Tetragonal CsSrBrCl2 from first principles

CsSrBrCl2 was built from CsSrI3 (Cm) by replacing I by Cl, then replacing 33.3% of the Cl by Br in an ordered pattern.

Method
PBEsol: plane-wave DFT (GPAW), gave the structure
G0W0@PBE: many-body GW (VASP), at the PBEsol geometry
PET-MAD-S 1.6: machine-learned potential, relaxed for itself

Computing times, on virtual CPUs of a shared Intel Xeon server
Method | k-points | One run
PBEsol (GPAW) | 4×4×4 | 63 s on 2 CPUs
LAK (VASP) | 4×4×4 | not given
HSE06 (VASP) | 3×3×3 | not given
G0W0@PBE (VASP) | 2×2×2 | not given
PET-MAD-S 1.6 | n/a | under 1 s on 1 CPU
One run is the wall time to compute the 5-atom cell from scratch, at fixed geometry with those k-points, plus any analysis of its bands, orbitals and charges, which differs between methods.

A machine-learned potential finds that this structure, once disturbed, distorts and gains at least 10 meV per atom. The G0W0@PBE gap is rough, as its k-mesh is coarse. The formation energy's elemental references include the Br2 molecule.

Properties
Property | Method and value
Band gap (eV) | PBEsol gives 4.68, G0W0@PBE gives 7.21
Formation energy (eV/atom) | PBEsol gives −2.284, PET-MAD-S 1.6 gives −2.558
Volume per atom (Å³) | PBEsol gives 37.67, PET-MAD-S 1.6 gives 38.85
Bulk modulus (GPa) | PBEsol gives 19, PET-MAD-S 1.6 gives 17

In PBEsol the gap is indirect; the valence edge is mainly Br p and Cl p; the conduction edge is mainly Cl s, Br s and Cs s. G0W0@PBE in the program ABINIT has no result, as it failed a test of convergence.

Stability
At 0 K, PBEsol finds no imaginary vibration at the zone centre, though PET-MAD-S 1.6 finds it unstable, with imaginary vibration in a supercell of 40 atoms (down to 60i cm⁻¹).

Structure
The crystal is tetragonal (P4mm). Its primitive cell in POSCAR format:
CsSrBrCl2
1.0
4.2472 4.2476 0.019
3.9597 -3.9593 0.0174
0.0249 0.0002 -5.5996
Sr Br Cl Cs
1 1 2 1
Direct
0.499 0.5007 0.5122
0.0044 0.5007 0.5122
0.5412 0.5007 0.0122
0.5412 0.0007 0.5122
0.9174 0.0007 0.0122